Relaxed structures: RhSb3

Biaxial strain was applied to RhSb3 in the (001) plane. Positive strain is tensile. The atoms and the rest of the lattice relaxed, so that the only stress is the imposed one.

RhSb3 (Im-3), relaxed in LDA (VASP):
{"group": "Im-3", "cell": {"a": 9.2}, "sites": [["Rh", "8c", 0.25, 0.25, 0.25], ["Sb", "24g", 0, 0.3392, 0.1553]]}

RhSb3 (Im-3), relaxed in revTPSS (VASP):
{"group": "Im-3", "cell": {"a": 9.252}, "sites": [["Rh", "8c", 0.25, 0.25, 0.25], ["Sb", "24g", 0, 0.34, 0.1555]]}

RhSb3 (Im-3), -2.4% biaxial strain in the (001) plane, relaxed in LDA (VASP):
{"group": "Immm", "cell": {"a": 8.979, "b": 8.979, "c": 9.334}, "sites": [["Rh", "8k", 0.25, 0.25, 0.25], ["Sb", "8l", 0, 0.338, 0.1521], ["Sb", "8m", 0.1559, 0, 0.3428], ["Sb", "8n", 0.1631, 0.3429, 0.5]]}

RhSb3 (Im-3), -2.4% biaxial strain in the (001) plane, relaxed in revTPSS (VASP):
{"group": "Immm", "cell": {"a": 9.03, "b": 9.03, "c": 9.384}, "sites": [["Rh", "8k", 0.25, 0.25, 0.25], ["Sb", "8l", 0, 0.3387, 0.1522], ["Sb", "8m", 0.1561, 0, 0.3435], ["Sb", "8n", 0.1624, 0.3427, 0.5]]}

RhSb3 (Im-3), -1.2% biaxial strain in the (001) plane, relaxed in LDA (VASP):
{"group": "Immm", "cell": {"a": 9.09, "b": 9.09, "c": 9.265}, "sites": [["Rh", "8k", 0.25, 0.25, 0.25], ["Sb", "8l", 0, 0.3386, 0.1537], ["Sb", "8m", 0.1556, 0, 0.3409], ["Sb", "8n", 0.1619, 0.3438, 0.5]]}

RhSb3 (Im-3), -1.2% biaxial strain in the (001) plane, relaxed in revTPSS (VASP):
{"group": "Immm", "cell": {"a": 9.141, "b": 9.141, "c": 9.315}, "sites": [["Rh", "8k", 0.25, 0.25, 0.25], ["Sb", "8l", 0, 0.3394, 0.154], ["Sb", "8m", 0.1558, 0, 0.3417], ["Sb", "8n", 0.1612, 0.3436, 0.5]]}

RhSb3 (Im-3), +1.2% biaxial strain in the (001) plane, relaxed in LDA (VASP):
{"group": "Immm", "cell": {"a": 9.14, "b": 9.311, "c": 9.311}, "sites": [["Rh", "8k", 0.25, 0.25, 0.25], ["Sb", "8l", 0, 0.3402, 0.1544], ["Sb", "8m", 0.1568, 0, 0.3396], ["Sb", "8n", 0.1625, 0.3449, 0.5]]}

RhSb3 (Im-3), +1.2% biaxial strain in the (001) plane, relaxed in revTPSS (VASP):
{"group": "Immm", "cell": {"a": 9.192, "b": 9.363, "c": 9.363}, "sites": [["Rh", "8k", 0.25, 0.25, 0.25], ["Sb", "8l", 0, 0.341, 0.1546], ["Sb", "8m", 0.157, 0, 0.3404], ["Sb", "8n", 0.1617, 0.3447, 0.5]]}

RhSb3 (Im-3), +2.4% biaxial strain in the (001) plane, relaxed in LDA (VASP):
{"group": "Immm", "cell": {"a": 9.083, "b": 9.421, "c": 9.421}, "sites": [["Rh", "8k", 0.25, 0.25, 0.25], ["Sb", "8l", 0, 0.3411, 0.1535], ["Sb", "8m", 0.1582, 0, 0.3399], ["Sb", "8n", 0.164, 0.345, 0.5]]}

RhSb3 (Im-3), +2.4% biaxial strain in the (001) plane, relaxed in revTPSS (VASP):
{"group": "Immm", "cell": {"a": 9.136, "b": 9.474, "c": 9.474}, "sites": [["Rh", "8k", 0.25, 0.25, 0.25], ["Sb", "8l", 0, 0.342, 0.1537], ["Sb", "8m", 0.1584, 0, 0.3409], ["Sb", "8n", 0.1632, 0.3448, 0.5]]}

RhSb3 (Im-3), +2.4% biaxial strain in the (001) plane, other dimensions held, relaxed in LDA (VASP):
{"group": "Immm", "cell": {"a": 9.2, "b": 9.421, "c": 9.421}, "sites": [["Rh", "8k", 0.25, 0.25, 0.25], ["Sb", "8l", 0, 0.3404, 0.1544], ["Sb", "8m", 0.1574, 0, 0.3396], ["Sb", "8n", 0.1629, 0.3447, 0.5]]}

RhSb3 (Im-3), +2.4% biaxial strain in the (001) plane, other dimensions held, relaxed in revTPSS (VASP):
{"group": "Immm", "cell": {"a": 9.252, "b": 9.474, "c": 9.474}, "sites": [["Rh", "8k", 0.25, 0.25, 0.25], ["Sb", "8l", 0, 0.3413, 0.1545], ["Sb", "8m", 0.1576, 0, 0.3406], ["Sb", "8n", 0.1621, 0.3445, 0.5]]}
